Relaxed structures: BaNiGa3

Films of BaNiGa3 with (100) faces were cut to different thicknesses. Each has the bulk's composition, and bare surfaces. The in-plane lattice was held at the bulk's, and all atoms relaxed.

BaNiGa3 (I4mm), relaxed in PBEsol:
{"group": "I4mm", "cell": {"a": 4.389, "c": 10.419}, "sites": [["Ba", "2a", 0, 0, 0.9998], ["Ga", "2a", 0, 0, 0.3998], ["Ga", "4b", 0, 0.5, 0.242], ["Ni", "2a", 0, 0, 0.6359]]}

The (100) surface of BaNiGa3 (I4mm), 4.4 Å film, relaxed in r2SCAN:
10
Lattice="10.5801 0 0 0 4.4228 0 0 0 15.1947" pbc="T T F"
Ba 5.199 2.211 6.046
Ga 8.22 0 6.302
Ga 9.648 2.211 6.669
Ga 2.205 0 6.762
Ni 1.384 2.211 7.172
Ni 6.674 0 8.023
Ga 7.495 2.211 8.432
Ga 4.358 0 8.526
Ga 2.93 2.211 8.893
Ba 10.489 0 9.149

The (100) surface of BaNiGa3 (I4mm), 4.4 Å film, relaxed in PBEsol:
10
Lattice="10.4191 0 0 0 4.3895 0 0 0 15.1947" pbc="T T F"
Ba 5.093 2.195 6.09
Ga 8.099 0 6.228
Ga 9.517 2.195 6.618
Ga 2.173 0 6.777
Ni 1.37 2.195 7.222
Ni 6.579 0 7.972
Ga 7.382 2.195 8.418
Ga 4.307 0 8.576
Ga 2.889 2.195 8.967
Ba 10.302 0 9.104

The (100) surface of BaNiGa3 (I4mm), 6.6 Å film, relaxed in r2SCAN:
15
Lattice="10.5801 0 0 0 4.4228 0 0 0 17.3894" pbc="T T F"
Ba 5.254 2.211 6.239
Ga 9.488 2.211 6.479
Ga 2.493 0 6.557
Ga 7.948 0 6.679
Ni 1.417 2.211 6.685
Ba 0.053 0 8.695
Ga 4.287 0 8.695
Ni 6.663 0 8.695
Ga 2.711 2.211 8.695
Ga 7.763 2.211 8.695
Ga 7.948 0 10.71
Ni 1.417 2.211 10.704
Ga 2.493 0 10.832
Ga 9.488 2.211 10.91
Ba 5.254 2.211 11.151

The (100) surface of BaNiGa3 (I4mm), 6.6 Å film, relaxed in PBEsol:
15
Lattice="10.4191 0 0 0 4.3895 0 0 0 17.3894" pbc="T T F"
Ba 5.167 2.195 6.277
Ga 9.369 2.195 6.476
Ga 2.438 0 6.57
Ga 7.812 0 6.672
Ni 1.394 2.195 6.701
Ba 0.046 0 8.695
Ga 4.233 0 8.695
Ni 6.572 0 8.695
Ga 2.687 2.195 8.695
Ga 7.645 2.195 8.695
Ga 7.812 0 10.717
Ni 1.394 2.195 10.689
Ga 2.438 0 10.819
Ga 9.369 2.195 10.914
Ba 5.167 2.195 11.112

The (100) surface of BaNiGa3 (I4mm), 8.8 Å film, relaxed in r2SCAN:
20
Lattice="10.5801 0 0 0 4.4228 0 0 0 19.5841" pbc="T T F"
Ba 5.261 2.211 6.255
Ga 9.516 2.211 6.447
Ga 2.429 0 6.496
Ga 7.996 0 6.608
Ni 1.428 2.211 6.7
Ga 4.235 0 8.582
Ni 6.701 0 8.606
Ba 0.032 0 8.718
Ga 7.826 2.211 8.683
Ga 2.599 2.211 8.807
Ga 7.89 0 10.777
Ga 2.536 0 10.901
Ba 5.322 2.211 10.866
Ni 1.411 2.211 10.978
Ga 9.525 2.211 11.002
Ni 6.718 0 12.884
Ga 2.706 2.211 12.976
Ga 4.226 0 13.137
Ga 7.719 2.211 13.088
Ba 10.551 0 13.329

The (100) surface of BaNiGa3 (I4mm), 8.8 Å film, relaxed in PBEsol:
20
Lattice="10.4191 0 0 0 4.3895 0 0 0 19.5841" pbc="T T F"
Ba 5.167 2.195 6.311
Ga 9.401 2.195 6.448
Ga 2.389 0 6.512
Ga 7.866 0 6.618
Ni 1.42 2.195 6.723
Ga 4.174 0 8.614
Ni 6.586 0 8.61
Ba 0.031 0 8.706
Ga 7.695 2.195 8.686
Ga 2.563 2.195 8.832
Ga 7.773 0 10.752
Ga 2.485 0 10.899
Ba 5.241 2.195 10.878
Ni 1.377 2.195 10.974
Ga 9.384 2.195 10.97
Ni 6.629 0 12.861
Ga 2.656 2.195 12.967
Ga 4.191 0 13.136
Ga 7.599 2.195 13.072
Ba 10.377 0 13.273

The (100) surface of BaNiGa3 (I4mm), 11.0 Å film, relaxed in r2SCAN:
25
Lattice="10.5801 0 0 0 4.4228 0 0 0 21.7788" pbc="T T F"
Ba 5.283 2.211 6.192
Ga 9.524 2.211 6.441
Ga 2.434 0 6.453
Ga 7.974 0 6.619
Ni 1.425 2.211 6.628
Ga 4.272 0 8.556
Ni 6.699 0 8.637
Ba 0.028 0 8.724
Ga 2.611 2.211 8.704
Ga 7.803 2.211 8.66
Ga 2.579 0 10.889
Ga 7.809 0 10.889
Ni 1.484 2.211 10.889
Ba 5.28 2.211 10.889
Ga 9.447 2.211 10.889
Ba 0.028 0 13.055
Ni 6.699 0 13.142
Ga 2.611 2.211 13.074
Ga 7.803 2.211 13.119
Ga 4.272 0 13.222
Ga 7.974 0 15.16
Ni 1.425 2.211 15.15
Ga 2.434 0 15.325
Ga 9.524 2.211 15.338
Ba 5.283 2.211 15.587

The (100) surface of BaNiGa3 (I4mm), 11.0 Å film, relaxed in PBEsol:
25
Lattice="10.4191 0 0 0 4.3895 0 0 0 21.7788" pbc="T T F"
Ba 5.188 2.195 6.26
Ga 9.397 2.195 6.449
Ga 2.397 0 6.483
Ga 7.839 0 6.638
Ni 1.412 2.195 6.659
Ga 4.212 0 8.588
Ba 0.025 0 8.72
Ni 6.599 0 8.665
Ga 2.566 2.195 8.744
Ga 7.684 2.195 8.686
Ga 2.531 0 10.889
Ga 7.692 0 10.889
Ni 1.426 2.195 10.889
Ba 5.197 2.195 10.889
Ga 9.347 2.195 10.889
Ga 2.566 2.195 13.035
Ba 0.025 0 13.059
Ni 6.599 0 13.114
Ga 7.684 2.195 13.092
Ga 4.212 0 13.191
Ga 7.839 0 15.141
Ni 1.412 2.195 15.12
Ga 2.397 0 15.296
Ga 9.397 2.195 15.33
Ba 5.188 2.195 15.519
